Relaxed structures: Fe2CoPtNi8

In Fe2CoPtNi8, one Fe atom in 4 was replaced by Mn, Zn or Mo. All runs used one cell of 24 atoms, in which the atoms and the lattice relaxed.

Fe2CoPtNi8 (P2/m), spin-polarized, relaxed in PBEsol:
{"group": "P2/m", "cell": {"a": 5.01, "b": 3.5, "c": 7.891, "beta": 107.79}, "sites": [["Co", "1e", 0.5, 0.5, 0], ["Fe", "2m", 0.3345, 0, 0.1635], ["Ni", "1b", 0, 0.5, 0], ["Ni", "1g", 0.5, 0, 0.5], ["Ni", "2m", 0.1696, 0, 0.8398], ["Ni", "2n", 0.1728, 0.5, 0.3255], ["Ni", "2n", 0.3412, 0.5, 0.675], ["Pt", "1c", 0, 0, 0.5]]}

Mn substituting for Fe in Fe2CoPtNi8 (P2/m), 1 in 4, spin-polarized, relaxed in PBEsol:
24
Lattice="-5.0148 3.5056 -0.0315 -5.0148 -3.5056 -0.0315 2.5547 0 7.5373" pbc="T T T"
Co -7.537 -1.736 -0.035
Ni -5.015 -1.744 -0.026
Co -7.537 1.736 -0.035
Ni -5.015 1.744 -0.026
Fe -8.757 0 1.168
Ni -6.26 0 1.171
Fe -3.734 0 1.202
Ni -1.246 0 1.208
Ni -2.51 -1.751 2.433
Ni -4.949 -1.749 2.419
Ni -4.949 1.749 2.419
Ni -2.51 1.751 2.433
Ni -8.751 0 3.693
Pt -6.25 0 3.722
Ni -3.736 0 3.734
Pt -1.221 0 3.753
Ni -4.967 -1.742 5.04
Ni -2.519 -1.74 5.049
Ni -4.967 1.742 5.04
Ni -2.519 1.74 5.049
Ni -6.221 0 6.272
Fe -3.735 0 6.27
Ni -1.221 0 6.307
Mn 1.288 0 6.294

Zn substituting for Fe in Fe2CoPtNi8 (P2/m), 1 in 4, spin-polarized, relaxed in PBEsol:
24
Lattice="-5.0097 3.5126 -0.0252 -5.0097 -3.5126 -0.0252 2.5427 0 7.5245" pbc="T T T"
Co -7.538 -1.734 -0.019
Ni -5.006 -1.741 -0.014
Co -7.538 1.734 -0.019
Ni -5.006 1.741 -0.014
Fe -8.74 0 1.181
Ni -6.257 0 1.178
Fe -3.746 0 1.201
Ni -1.247 0 1.216
Ni -4.949 -1.753 2.426
Ni -2.511 -1.755 2.436
Ni -4.949 1.753 2.426
Ni -2.511 1.755 2.436
Ni -8.745 0 3.686
Pt -6.247 0 3.731
Ni -3.737 0 3.73
Pt -1.223 0 3.75
Ni -4.97 -1.736 5.035
Ni -2.517 -1.732 5.037
Ni -4.97 1.736 5.035
Ni -2.517 1.732 5.037
Ni -6.215 0 6.276
Fe -3.738 0 6.267
Ni -1.233 0 6.299
Zn 1.286 0 6.272

Mo substituting for Fe in Fe2CoPtNi8 (P2/m), 1 in 4, spin-polarized, relaxed in PBEsol:
24
Lattice="-5.0269 3.5096 -0.0335 -5.0269 -3.5096 -0.0335 2.5637 0 7.5691" pbc="T T T"
Co -7.547 -1.74 -0.044
Ni -5.019 -1.741 -0.021
Co -7.547 1.74 -0.044
Ni -5.019 1.741 -0.021
Fe -8.786 0 1.186
Ni -6.278 0 1.17
Fe -3.734 0 1.224
Ni -1.245 0 1.215
Ni -2.515 -1.753 2.432
Ni -4.96 -1.743 2.423
Ni -4.96 1.743 2.423
Ni -2.515 1.753 2.432
Ni -8.772 0 3.697
Pt -6.268 0 3.727
Ni -3.744 0 3.746
Pt -1.221 0 3.762
Ni -4.985 -1.74 5.057
Ni -2.519 -1.741 5.072
Ni -4.985 1.74 5.057
Ni -2.519 1.741 5.072
Ni -6.236 0 6.306
Fe -3.746 0 6.295
Ni -1.227 0 6.341
Mo 1.283 0 6.313
